Orthorhombic Hf3ZrRh4Cu4Zn4 from first principles

This crystal was derived from HfRhPtZn (I-4m2) by replacing Pt by Cu, then replacing 25% of the Hf by Zr in an ordered pattern.

Structure relaxed by r2SCAN in the program VASP. Also run on that structure: SG4 (VASP). Relaxed separately: PBEsol (GPAW).

Computing times, on virtual CPUs of a shared Intel Xeon server
Method | k-points | One run
r2SCAN (VASP) | 6×6×6 | not given
r2SCAN (GPAW) | 6×6×6 | 16 min on 8 CPUs
PBEsol (GPAW) | 6×6×6 | 6 min on 8 CPUs
SG4 (VASP) | 6×6×6 | not given
One run is the wall time to compute the 16-atom cell from scratch, at fixed geometry with those k-points, plus any analysis of its bands, orbitals and charges, which differs between methods.

SG4 is a GGA for solids, built on the semiclassical atom's expansion to fourth order. The density of states is a broadened average over interpolated bands, and can be 20% or more from the value at the Fermi level itself.

The crystal is orthorhombic (I222). Its primitive cell in extended XYZ format, in Å:
16
Lattice="-3.9865 3.9865 0 5.9786 1.9921 -3.7488 -5.9786 -1.9921 -3.7488" pbc="T T T"
Zn 0 0 -3.749
Zn -3.983 0.004 -3.749
Zn -1.993 1.993 0
Zn -0.004 3.983 -3.749
Rh -1.98 3.987 -5.612
Rh -2.007 -0.001 -5.612
Rh 0.001 2.007 -1.886
Rh -3.987 1.98 -1.886
Zr 0 0 0
Hf 1.997 1.997 -3.749
Hf -1.993 1.993 -3.749
Hf -5.984 1.989 -3.749
Cu 0.001 1.997 -5.609
Cu -3.987 1.989 -5.609
Cu -1.989 3.987 -1.889
Cu -1.997 -0.001 -1.889

Property | r2SCAN | PBEsol | SG4
Formation energy (eV/atom) | −0.467 | −0.432 | n/a
Volume per atom (Å³) | 14.89 | 14.72 | n/a
Density of states within 0.4 eV of E_F (states/eV per atom) | 0.49 | 0.55 | 0.55

It has no band gap in r2SCAN. The machine-learned potential PET-OMAD-S has no result, as it relaxes the crystal to another structure.